Relaxed structures: BiAlO3

Hydrostatic pressure was applied to BiAlO3. The atoms and the lattice relaxed at each pressure.

BiAlO3 (Pmm2), unstable to distortion according to a learned potential, relaxed in PBE (GPAW):
{"group": "Pmm2", "cell": {"a": 3.037, "b": 3.999, "c": 5.312}, "sites": [["Al", "1c", 0.5, 0, 0.7843], ["Bi", "1b", 0, 0.5, 0.2149], ["O", "1a", 0, 0, 0.0357], ["O", "1a", 0, 0, 0.571], ["O", "1d", 0.5, 0.5, 0.8941]]}

BiAlO3 (Pmm2), at 3 GPa, relaxed in PBE (GPAW):
{"group": "Pmm2", "cell": {"a": 3.009, "b": 3.944, "c": 5.214}, "sites": [["Al", "1c", 0.5, 0, 0.786], ["Bi", "1b", 0, 0.5, 0.2256], ["O", "1a", 0, 0, 0.0373], ["O", "1a", 0, 0, 0.5646], ["O", "1d", 0.5, 0.5, 0.8865]]}

BiAlO3 (Pmm2), at 6 GPa, relaxed in PBE (GPAW):
{"group": "Pmm2", "cell": {"a": 2.983, "b": 3.886, "c": 5.148}, "sites": [["Al", "1c", 0.5, 0, 0.7874], ["Bi", "1b", 0, 0.5, 0.236], ["O", "1a", 0, 0, 0.0392], ["O", "1a", 0, 0, 0.5599], ["O", "1d", 0.5, 0.5, 0.8776]]}

BiAlO3 (started in Pmm2), at 12 GPa, relaxed in PBE (GPAW) (doubtful):
{"group": "Pmmm", "cell": {"a": 2.924, "b": 3.691, "c": 5.176}, "sites": [["Al", "1d", 0.5, 0, 0.5], ["Bi", "1e", 0, 0.5, 0], ["O", "1h", 0.5, 0.5, 0.5], ["O", "2q", 0, 0, 0.2555]]}
